Relaxed structures: NbVFe2

In NbVFe2, one V atom in 8 was replaced by Ti, Ta or W. All runs used one cell of 32 atoms, in which the atoms and the lattice relaxed.

NbVFe2 (P4/mmm), spin-polarized, relaxed in r2SCAN (doubtful):
{"group": "P4/mmm", "cell": {"a": 2.964, "c": 6.225}, "sites": [["Fe", "2h", 0.5, 0.5, 0.2741], ["Nb", "1a", 0, 0, 0], ["V", "1b", 0, 0, 0.5]]}

NbVFe2 (P4/mmm), spin-polarized, relaxed in r2SCAN+rVV10 (doubtful):
{"group": "P4/mmm", "cell": {"a": 2.95, "c": 6.206}, "sites": [["Fe", "2h", 0.5, 0.5, 0.2744], ["Nb", "1a", 0, 0, 0], ["V", "1b", 0, 0, 0.5]]}

Ti substituting for V in NbVFe2 (P4/mmm), 1 in 8, spin-polarized, relaxed in r2SCAN (doubtful):
{"group": "I4/mmm", "cell": {"a": 8.422, "c": 12.4}, "sites": [["Fe", "16n", 0, 0.2494, 0.3865], ["Fe", "16n", 0, 0.2536, 0.1153], ["Nb", "4d", 0, 0.5, 0.25], ["Nb", "4e", 0, 0, 0.2498], ["Nb", "8f", 0.25, 0.25, 0.25], ["Ti", "2a", 0, 0, 0], ["V", "2b", 0, 0, 0.5], ["V", "4c", 0, 0.5, 0], ["V", "8h", 0.2496, 0.2496, 0.5]]}

Ti substituting for V in NbVFe2 (P4/mmm), 1 in 8, spin-polarized, relaxed in PBEsol (doubtful: it relaxed to a cell whose proportions differ from the given one's by over 8%):
{"group": "I4/mmm", "cell": {"a": 7.937, "c": 12.741}, "sites": [["Fe", "16n", 0, 0.2491, 0.3943], ["Fe", "16n", 0, 0.2541, 0.1076], ["Nb", "4d", 0, 0.5, 0.25], ["Nb", "4e", 0, 0, 0.2498], ["Nb", "8f", 0.25, 0.25, 0.25], ["Ti", "2a", 0, 0, 0], ["V", "2b", 0, 0, 0.5], ["V", "4c", 0, 0.5, 0], ["V", "8h", 0.2495, 0.2495, 0.5]]}

Ti substituting for V in NbVFe2 (P4/mmm), 1 in 8, spin-polarized, relaxed in r2SCAN+rVV10 (doubtful):
{"group": "I4/mmm", "cell": {"a": 8.382, "c": 12.368}, "sites": [["Fe", "16n", 0, 0.2494, 0.3868], ["Fe", "16n", 0, 0.2536, 0.115], ["Nb", "4d", 0, 0.5, 0.25], ["Nb", "4e", 0, 0, 0.2498], ["Nb", "8f", 0.25, 0.25, 0.25], ["Ti", "2a", 0, 0, 0], ["V", "2b", 0, 0, 0.5], ["V", "4c", 0, 0.5, 0], ["V", "8h", 0.2496, 0.2496, 0.5]]}

Ta substituting for V in NbVFe2 (P4/mmm), 1 in 8, spin-polarized, relaxed in r2SCAN (doubtful):
{"group": "I4/mmm", "cell": {"a": 8.435, "c": 12.418}, "sites": [["Fe", "16n", 0, 0.2495, 0.3866], ["Fe", "16n", 0, 0.2554, 0.1155], ["Nb", "4d", 0, 0.5, 0.25], ["Nb", "4e", 0, 0, 0.2506], ["Nb", "8f", 0.25, 0.25, 0.25], ["Ta", "2a", 0, 0, 0], ["V", "2b", 0, 0, 0.5], ["V", "4c", 0, 0.5, 0], ["V", "8h", 0.2485, 0.2485, 0.5]]}

Ta substituting for V in NbVFe2 (P4/mmm), 1 in 8, spin-polarized, relaxed in PBEsol (doubtful: it relaxed to a cell whose proportions differ from the given one's by over 8%):
{"group": "I4/mmm", "cell": {"a": 7.947, "c": 12.816}, "sites": [["Fe", "16n", 0, 0.249, 0.3946], ["Fe", "16n", 0, 0.2572, 0.1081], ["Nb", "4d", 0, 0.5, 0.25], ["Nb", "4e", 0, 0, 0.2509], ["Nb", "8f", 0.25, 0.25, 0.25], ["Ta", "2a", 0, 0, 0], ["V", "2b", 0, 0, 0.5], ["V", "4c", 0, 0.5, 0], ["V", "8h", 0.2471, 0.2471, 0.5]]}

Ta substituting for V in NbVFe2 (P4/mmm), 1 in 8, spin-polarized, relaxed in r2SCAN+rVV10 (doubtful):
{"group": "I4/mmm", "cell": {"a": 8.396, "c": 12.38}, "sites": [["Fe", "16n", 0, 0.2495, 0.3868], ["Fe", "16n", 0, 0.2554, 0.1154], ["Nb", "4d", 0, 0.5, 0.25], ["Nb", "4e", 0, 0, 0.2506], ["Nb", "8f", 0.25, 0.25, 0.25], ["Ta", "2a", 0, 0, 0], ["V", "2b", 0, 0, 0.5], ["V", "4c", 0, 0.5, 0], ["V", "8h", 0.2485, 0.2485, 0.5]]}

W substituting for V in NbVFe2 (P4/mmm), 1 in 8, spin-polarized, relaxed in r2SCAN (doubtful):
{"group": "I4/mmm", "cell": {"a": 8.416, "c": 12.412}, "sites": [["Fe", "16n", 0, 0.2499, 0.3865], ["Fe", "16n", 0, 0.2531, 0.1139], ["Nb", "4d", 0, 0.5, 0.25], ["Nb", "4e", 0, 0, 0.2494], ["Nb", "8f", 0.25, 0.25, 0.25], ["V", "2b", 0, 0, 0.5], ["V", "4c", 0, 0.5, 0], ["V", "8h", 0.2491, 0.2491, 0.5], ["W", "2a", 0, 0, 0]]}

W substituting for V in NbVFe2 (P4/mmm), 1 in 8, spin-polarized, relaxed in PBEsol (doubtful: it relaxed to a cell whose proportions differ from the given one's by over 8%):
{"group": "I4/mmm", "cell": {"a": 7.912, "c": 12.874}, "sites": [["Fe", "16n", 0, 0.2498, 0.3947], ["Fe", "16n", 0, 0.2543, 0.1065], ["Nb", "4d", 0, 0.5, 0.25], ["Nb", "4e", 0, 0, 0.2509], ["Nb", "8f", 0.25, 0.25, 0.25], ["V", "2b", 0, 0, 0.5], ["V", "4c", 0, 0.5, 0], ["V", "8h", 0.2473, 0.2473, 0.5], ["W", "2a", 0, 0, 0]]}

W substituting for V in NbVFe2 (P4/mmm), 1 in 8, spin-polarized, relaxed in r2SCAN+rVV10 (doubtful):
{"group": "I4/mmm", "cell": {"a": 8.378, "c": 12.377}, "sites": [["Fe", "16n", 0, 0.2498, 0.3867], ["Fe", "16n", 0, 0.2532, 0.1138], ["Nb", "4d", 0, 0.5, 0.25], ["Nb", "4e", 0, 0, 0.2496], ["Nb", "8f", 0.25, 0.25, 0.25], ["V", "2b", 0, 0, 0.5], ["V", "4c", 0, 0.5, 0], ["V", "8h", 0.2491, 0.2491, 0.5], ["W", "2a", 0, 0, 0]]}
